BaGa2As2 (R-3m)

The starting structure is a calculated one from the Alexandria database (agm002274766).

Structure relaxed by r2SCAN in the program VASP. Also run on that structure: MGGAC (VASP). Relaxed separately: PBEsol (Quantum ESPRESSO) and the machine-learned potential PET-OMat-S.

Computing times, on virtual CPUs of a shared Intel Xeon server
Method | k-points | One run
r2SCAN (VASP) | 11×11×11 | not given
r2SCAN (GPAW) | 11×11×11 | 7.4 min on 8 CPUs
PBEsol (Quantum ESPRESSO) | 11×11×11 | not given
r2SCAN+D3(BJ) (GPAW) | 11×11×11 | 27 min on 2 CPUs
MGGAC (VASP) | 11×11×11 | not given
HSE06 (VASP) | 10×10×10 | not given
PET-OMat-S | n/a | under 1 s on 1 CPU
One run is the wall time to compute the 5-atom cell from scratch, at fixed geometry with those k-points, plus any analysis of its bands, orbitals and charges, which differs between methods. HSE06 (VASP) takes its exact exchange from every second k-point along each axis.

MGGAC is a meta-GGA whose exchange comes from a model hole and depends on the kinetic energy density alone.

The crystal is trigonal, R-3m (No. 166, hexagonal axes), with a = 4.130 Å, c = 26.449 Å. Its sites are Ga 6c (0, 0, 0.4539); As 6c (0, 0, 0.2484); Ba 3a (0, 0, 0).

Property | Method and value
Band gap (eV) | r2SCAN gives 0.00, PBEsol gives 0.00, MGGAC gives 0.31
Formation energy (eV/atom) | r2SCAN gives −0.760, PBEsol gives −0.613, PET-OMat-S gives −0.599
Volume per atom (Å³) | r2SCAN gives 26.04, PBEsol gives 25.52, PET-OMat-S gives 26.95
Bulk modulus (GPa) | PET-OMat-S gives 47
Harmonic-mean electron mass (m_e) | MGGAC gives 0.396
Harmonic-mean hole mass (m_e) | MGGAC gives 0.13

It has no band gap in r2SCAN.

A sample of this composition has been made, with a cell that fits P21/c (He et al., 2010).

At 0 K, PET-OMat-S finds no imaginary vibration in a supercell of 80 atoms.